Orthorhombic Cu2SiP2Cl2 from first principles

This crystal was built from Cu2GeP2Cl2 (Fmm2; itself made from Zn2GeSe4 by substitution) by replacing Ge by Si.

Structure relaxed by PBE in the program Quantum ESPRESSO. Relaxed separately: the machine-learned potential PET-OMat-S.

Computing times, on virtual CPUs of a shared server
Method | k-points | One run
PBE (Quantum ESPRESSO) | 8×8×8 | 3.9 min on 8 CPUs
PET-OMat-S | n/a | under 1 s on 1 CPU
One run is the wall time to compute the 7-atom cell from scratch, at fixed geometry with those k-points, plus any analysis of its bands, orbitals and charges, which differs between methods.

An atom moved by 0.9 Å as the cell relaxed, so its bonds may not be those that it was built with. The cell's proportions changed by 40% as it relaxed. A machine-learned potential finds that this structure, once disturbed, distorts and gains at least 26 meV per atom. The formation energy's elemental references include orthorhombic P.

Property | Method and value
Band gap (eV) | PBE gives 0.36
Formation energy (eV/atom) | PBE gives −0.246, PET-OMat-S gives −0.306
Volume per atom (Å³) | PBE gives 23.74, PET-OMat-S gives 23.29

In PBE the gap is indirect.

At 0 K, PET-OMat-S finds almost no stiffness against one strain.

{"space_group": "Fmm2 (No. 42)", "abc_angstrom": [5.644, 8.672, 13.58], "angles": [90, 90, 90], "sites": [["P", "8d", 0.2938, 0, 0.3602], ["Cl", "8c", 0, 0.3181, 0.0756], ["Cu", "8b", 0.25, 0.25, 0.325], ["Si", "4a", 0, 0, 0.4784]]}

Si has 2 Cl at 2.06 and 2 P at 2.31 Å.